Relaxed structures: BaRuPF

A uniaxial stress strained BaRuPF along [100]. Positive strain is tensile. Indices refer to the conventional cell of the ordered crystal (P4/nmm). The atoms and the rest of the lattice relaxed, so that the only stress is the imposed one.

BaRuPF (P4/nmm), relaxed in PBEsol (VASP):
{"group": "P4/nmm", "origin": 2, "cell": {"a": 4.056, "c": 9.225}, "sites": [["Ba", "2c", 0.25, 0.25, 0.6736], ["F", "2b", 0.25, 0.75, 0.5], ["P", "2c", 0.25, 0.25, 0.1235], ["Ru", "2a", 0.25, 0.75, 0]]}

BaRuPF (P4/nmm), -1% uniaxial strain along [100], relaxed in r2SCAN (VASP):
{"group": "Pmmn", "origin": 2, "cell": {"a": 4.041, "b": 4.096, "c": 9.394}, "sites": [["Ba", "2b", 0.25, 0.75, 0.3265], ["F", "2a", 0.25, 0.25, 0.4984], ["P", "2b", 0.25, 0.75, 0.8787], ["Ru", "2a", 0.25, 0.25, 0.9991]]}

BaRuPF (P4/nmm), -1% uniaxial strain along [100], relaxed in PBEsol (VASP):
{"group": "Pmmn", "origin": 2, "cell": {"a": 4.015, "b": 4.068, "c": 9.258}, "sites": [["Ba", "2b", 0.25, 0.75, 0.3264], ["F", "2a", 0.25, 0.25, 0.4984], ["P", "2b", 0.25, 0.75, 0.8762], ["Ru", "2a", 0.25, 0.25, 0.9991]]}

BaRuPF (P4/nmm), +1% uniaxial strain along [100], relaxed in r2SCAN (VASP):
{"group": "Pmmn", "origin": 2, "cell": {"a": 4.069, "b": 4.123, "c": 9.331}, "sites": [["Ba", "2b", 0.25, 0.75, 0.3266], ["F", "2a", 0.25, 0.25, 0.4985], ["P", "2b", 0.25, 0.75, 0.8793], ["Ru", "2a", 0.25, 0.25, 0.9992]]}

BaRuPF (P4/nmm), +1% uniaxial strain along [100], relaxed in PBEsol (VASP):
{"group": "Pmmn", "origin": 2, "cell": {"a": 4.044, "b": 4.096, "c": 9.19}, "sites": [["Ba", "2b", 0.25, 0.75, 0.3264], ["F", "2a", 0.25, 0.25, 0.4984], ["P", "2b", 0.25, 0.75, 0.8769], ["Ru", "2a", 0.25, 0.25, 0.9991]]}

BaRuPF (P4/nmm), +2% uniaxial strain along [100], relaxed in r2SCAN (VASP):
{"group": "Pmmn", "origin": 2, "cell": {"a": 4.057, "b": 4.163, "c": 9.298}, "sites": [["Ba", "2b", 0.25, 0.75, 0.3266], ["F", "2a", 0.25, 0.25, 0.497], ["P", "2b", 0.25, 0.75, 0.8796], ["Ru", "2a", 0.25, 0.25, 0.9984]]}

BaRuPF (P4/nmm), +2% uniaxial strain along [100], relaxed in PBEsol (VASP):
{"group": "Pmmn", "origin": 2, "cell": {"a": 4.033, "b": 4.137, "c": 9.155}, "sites": [["Ba", "2b", 0.25, 0.75, 0.3264], ["F", "2a", 0.25, 0.25, 0.4969], ["P", "2b", 0.25, 0.75, 0.8773], ["Ru", "2a", 0.25, 0.25, 0.9983]]}

BaRuPF (P4/nmm), +2% uniaxial strain along [100], other dimensions held, relaxed in r2SCAN (VASP):
{"group": "Pmmn", "origin": 2, "cell": {"a": 4.082, "b": 4.163, "c": 9.363}, "sites": [["Ba", "2b", 0.25, 0.75, 0.3268], ["F", "2a", 0.25, 0.25, 0.4977], ["P", "2b", 0.25, 0.75, 0.8807], ["Ru", "2a", 0.25, 0.25, 0.9988]]}

BaRuPF (P4/nmm), +2% uniaxial strain along [100], other dimensions held, relaxed in PBEsol (VASP):
{"group": "Pmmn", "origin": 2, "cell": {"a": 4.056, "b": 4.137, "c": 9.225}, "sites": [["Ba", "2b", 0.25, 0.75, 0.3267], ["F", "2a", 0.25, 0.25, 0.4978], ["P", "2b", 0.25, 0.75, 0.8785], ["Ru", "2a", 0.25, 0.25, 0.9987]]}
